Relaxed structures: VNbO4

Films of VNbO4 with (010) faces were cut to different thicknesses. Each has the bulk's composition, and bare surfaces. Indices refer to the conventional cell of the ordered crystal (P21/c). On the tetragonal axes of the simpler crystal in which V and Nb aren't told apart, (010) is of the type {100}. The in-plane lattice was held at the bulk's, and all atoms relaxed.

VNbO4 (P21/c), spin-polarized, relaxed in PBEsol:
{"group": "P2_1/c", "cell": {"a": 5.527, "b": 4.702, "c": 5.538, "beta": 115.86}, "sites": [["Nb", "2a", 0, 0, 0], ["O", "4e", 0.1507, 0.6981, 0.8521], ["O", "4e", 0.3512, 0.2027, 0.1479], ["V", "2d", 0.5, 0, 0.5]]}

The (010) surface of VNbO4 (P21/c), 4.7 Å film, spin-polarized, relaxed in PBEsol:
12
Lattice="5.5378 -0.0002 0 -2.41 4.9738 0 0 0 17.2569" pbc="T T F"
O 3.097 1.59 6.4
O -1.187 4.165 6.486
Nb 2.511 0.13 7.391
V 4.185 2.593 7.615
O 0.43 3.204 8.19
O 4.321 0.751 8.393
O 1.552 0.751 8.864
O 3.199 3.204 9.067
V 1.416 2.593 9.642
Nb 5.28 0.13 9.866
O 1.582 4.165 10.771
O 0.328 1.59 10.857

The (010) surface of VNbO4 (P21/c), 7.1 Å film, spin-polarized, relaxed in PBEsol:
18
Lattice="5.5378 -0.0002 0 -2.41 4.9738 0 0 0 19.6079" pbc="T T F"
O -0.918 3.978 6.431
O 3.136 1.561 6.464
Nb 2.673 0.034 7.428
V -1.198 2.504 7.6
O 4.5 0.646 8.275
O 0.507 3.156 8.307
O 1.661 0.732 8.858
O 3.235 3.145 8.878
Nb 0 0 9.804
V 1.564 2.487 9.804
O -0.107 1.829 10.73
O 1.467 4.241 10.75
O 2.621 1.817 11.301
O -1.372 4.328 11.333
V 4.326 2.469 12.008
Nb 0.455 4.94 12.18
O -0.008 3.413 13.144
O 4.046 0.996 13.177

The (010) surface of VNbO4 (P21/c), 9.4 Å film, spin-polarized, relaxed in PBEsol:
24
Lattice="5.5378 -0.0002 0 -2.41 4.9738 0 0 0 21.9589" pbc="T T F"
O -1.007 4.033 6.423
O 3.046 1.604 6.464
Nb 2.569 0.086 7.431
V 4.262 2.553 7.597
O 4.413 0.68 8.254
O 0.439 3.204 8.289
O 1.552 0.773 8.863
O 3.174 3.209 8.863
Nb 5.381 0.096 9.835
V 1.548 2.562 9.757
O -0.089 1.796 10.706
O 1.427 4.273 10.715
O -1.342 4.273 11.244
O 2.68 1.796 11.252
Nb 2.612 0.096 12.124
V -1.221 2.562 12.202
O 4.321 0.773 13.096
O 0.405 3.209 13.096
O 1.644 0.681 13.705
O 3.208 3.204 13.669
V 1.493 2.553 14.362
Nb 5.338 0.086 14.527
O 0.277 1.604 15.495
O 1.762 4.033 15.536
